Relaxed structures: Sc4BBr3Cl2

In Sc4BBr3Cl2, one Br atom in 9 (site 1 of 2) was replaced by S, Se or I. All runs used one cell of 30 atoms, in which the atoms and the lattice relaxed.

Sc4BBr3Cl2 (P-1), relaxed in r2SCAN:
{"group": "P-1", "cell": {"a": 3.645, "b": 7.622, "c": 8.559, "alpha": 77.88, "beta": 77.71, "gamma": 89.99}, "sites": [["B", "1a", 0, 0, 0], ["Br", "1c", 0, 0.5, 0], ["Br", "2i", 0.3281, 0.1723, 0.3438], ["Cl", "2i", 0.3401, 0.6831, 0.3198], ["Sc", "2i", 0.14, 0.0739, 0.7199], ["Sc", "2i", 0.4993, 0.7957, 0.0014]]}

Sc4BBr3Cl2 (P-1), relaxed in PBEsol:
{"group": "P-1", "cell": {"a": 3.591, "b": 7.543, "c": 8.407, "alpha": 78.13, "beta": 77.67, "gamma": 89.99}, "sites": [["B", "1a", 0, 0, 0], ["Br", "1c", 0, 0.5, 0], ["Br", "2i", 0.3276, 0.1758, 0.3448], ["Cl", "2i", 0.34, 0.6829, 0.3201], ["Sc", "2i", 0.1419, 0.0732, 0.7162], ["Sc", "2i", 0.4995, 0.7941, 0.001]]}

S substituting for Br (site 1 of 2) in Sc4BBr3Cl2 (P-1), 1 in 9, relaxed in r2SCAN:
{"group": "P-1", "cell": {"a": 8.243, "b": 8.612, "c": 10.388, "alpha": 90.15, "beta": 109.25, "gamma": 106.08}, "sites": [["B", "1f", 0.5, 0, 0.5], ["B", "2i", 0.1645, 0.0009, 0.1647], ["Br", "2i", 0.0593, 0.6544, 0.8831], ["Br", "2i", 0.165, 0.9997, 0.6641], ["Br", "2i", 0.2725, 0.3427, 0.4489], ["Br", "2i", 0.393, 0.6546, 0.2178], ["Cl", "2i", 0.0659, 0.6828, 0.3867], ["Cl", "2i", 0.2677, 0.3211, 0.945], ["Cl", "2i", 0.3975, 0.678, 0.7196], ["S", "1d", 0.5, 0, 0], ["Sc", "2i", 0.0702, 0.7221, 0.1435], ["Sc", "2i", 0.1571, 0.002, 0.9341], ["Sc", "2i", 0.1958, 0.9996, 0.4004], ["Sc", "2i", 0.2621, 0.2795, 0.1873], ["Sc", "2i", 0.4048, 0.7229, 0.4785], ["Sc", "2i", 0.4729, 0.0025, 0.2489]]}

S substituting for Br (site 1 of 2) in Sc4BBr3Cl2 (P-1), 1 in 9, relaxed in PBEsol:
{"group": "P-1", "cell": {"a": 8.154, "b": 8.45, "c": 10.263, "alpha": 90.25, "beta": 109.51, "gamma": 105.96}, "sites": [["B", "1f", 0.5, 0, 0.5], ["B", "2i", 0.1638, 0.0007, 0.1646], ["Br", "2i", 0.0619, 0.653, 0.8818], ["Br", "2i", 0.1653, 0.9998, 0.664], ["Br", "2i", 0.2704, 0.3443, 0.4501], ["Br", "2i", 0.395, 0.6534, 0.2164], ["Cl", "2i", 0.0651, 0.6819, 0.3867], ["Cl", "2i", 0.2688, 0.3219, 0.9449], ["Cl", "2i", 0.3974, 0.6773, 0.7199], ["S", "1d", 0.5, 0, 0], ["Sc", "2i", 0.0693, 0.7178, 0.1425], ["Sc", "2i", 0.1574, 0.0017, 0.933], ["Sc", "2i", 0.1943, 0.9998, 0.4007], ["Sc", "2i", 0.2618, 0.2834, 0.1877], ["Sc", "2i", 0.4042, 0.7185, 0.4776], ["Sc", "2i", 0.4735, 0.0023, 0.2493]]}

Se substituting for Br (site 1 of 2) in Sc4BBr3Cl2 (P-1), 1 in 9, relaxed in r2SCAN:
{"group": "P-1", "cell": {"a": 8.325, "b": 8.61, "c": 10.462, "alpha": 90.07, "beta": 109.65, "gamma": 106.14}, "sites": [["B", "1f", 0.5, 0, 0.5], ["B", "2i", 0.1648, 0.0006, 0.1657], ["Br", "2i", 0.057, 0.6542, 0.8834], ["Br", "2i", 0.1641, 0.9999, 0.6633], ["Br", "2i", 0.2738, 0.3426, 0.4482], ["Br", "2i", 0.3924, 0.6545, 0.219], ["Cl", "2i", 0.068, 0.6821, 0.3859], ["Cl", "2i", 0.2643, 0.3217, 0.9457], ["Cl", "2i", 0.3993, 0.6778, 0.7177], ["Sc", "2i", 0.0713, 0.7216, 0.1437], ["Sc", "2i", 0.1504, 0.0022, 0.933], ["Sc", "2i", 0.1959, 0.9991, 0.4004], ["Sc", "2i", 0.262, 0.2793, 0.1876], ["Sc", "2i", 0.405, 0.7222, 0.478], ["Sc", "2i", 0.4727, 0.0027, 0.2546], ["Se", "1d", 0.5, 0, 0]]}

Se substituting for Br (site 1 of 2) in Sc4BBr3Cl2 (P-1), 1 in 9, relaxed in PBEsol:
{"group": "P-1", "cell": {"a": 8.236, "b": 8.446, "c": 10.333, "alpha": 90.17, "beta": 109.93, "gamma": 106.01}, "sites": [["B", "1f", 0.5, 0, 0.5], ["B", "2i", 0.1647, 0.0007, 0.1658], ["Br", "2i", 0.0595, 0.653, 0.882], ["Br", "2i", 0.1643, 0.9998, 0.6635], ["Br", "2i", 0.2717, 0.3442, 0.4496], ["Br", "2i", 0.3945, 0.6535, 0.2172], ["Cl", "2i", 0.0674, 0.6813, 0.3858], ["Cl", "2i", 0.2652, 0.3224, 0.9456], ["Cl", "2i", 0.399, 0.677, 0.7178], ["Sc", "2i", 0.0706, 0.7175, 0.1427], ["Sc", "2i", 0.1504, 0.0019, 0.932], ["Sc", "2i", 0.1946, 0.9994, 0.401], ["Sc", "2i", 0.2621, 0.2835, 0.1883], ["Sc", "2i", 0.4045, 0.7178, 0.477], ["Sc", "2i", 0.4735, 0.0025, 0.255], ["Se", "1d", 0.5, 0, 0]]}

I substituting for Br (site 1 of 2) in Sc4BBr3Cl2 (P-1), 1 in 9, relaxed in r2SCAN:
{"group": "P-1", "cell": {"a": 8.563, "b": 8.581, "c": 10.679, "alpha": 68.66, "beta": 89.68, "gamma": 73.66}, "sites": [["B", "1b", 0, 0, 0.5], ["B", "2i", 0.0001, 0.668, 0.8322], ["Br", "2i", 0, 0.3362, 0.6639], ["Br", "2i", 0.3433, 0.2222, 0.4468], ["Br", "2i", 0.344, 0.8897, 0.7793], ["Br", "2i", 0.344, 0.5534, 0.1142], ["Cl", "2i", 0.3201, 0.5726, 0.6164], ["Cl", "2i", 0.3204, 0.9048, 0.2846], ["Cl", "2i", 0.3205, 0.2412, 0.949], ["I", "1a", 0, 0, 0], ["Sc", "2i", 0.0017, 0.0302, 0.2704], ["Sc", "2i", 0.0017, 0.3706, 0.931], ["Sc", "2i", 0.0018, 0.698, 0.5994], ["Sc", "2i", 0.2799, 0.2372, 0.1894], ["Sc", "2i", 0.2803, 0.5727, 0.8554], ["Sc", "2i", 0.2805, 0.9047, 0.5228]]}

I substituting for Br (site 1 of 2) in Sc4BBr3Cl2 (P-1), 1 in 9, relaxed in PBEsol:
{"group": "P-1", "cell": {"a": 8.408, "b": 8.483, "c": 10.545, "alpha": 68.43, "beta": 89.86, "gamma": 73.9}, "sites": [["B", "1b", 0, 0, 0.5], ["B", "2i", 0.0001, 0.6684, 0.8323], ["Br", "2i", 0, 0.3361, 0.6642], ["Br", "2i", 0.3446, 0.2244, 0.448], ["Br", "2i", 0.3451, 0.5557, 0.1156], ["Br", "2i", 0.3451, 0.8921, 0.7809], ["Cl", "2i", 0.3203, 0.5726, 0.6165], ["Cl", "2i", 0.3206, 0.9046, 0.2846], ["Cl", "2i", 0.3207, 0.2412, 0.949], ["I", "1a", 0, 0, 0], ["Sc", "2i", 0.0011, 0.029, 0.2699], ["Sc", "2i", 0.0012, 0.3698, 0.9303], ["Sc", "2i", 0.0013, 0.6972, 0.5989], ["Sc", "2i", 0.2837, 0.2369, 0.1903], ["Sc", "2i", 0.284, 0.5728, 0.8563], ["Sc", "2i", 0.2842, 0.9047, 0.5237]]}
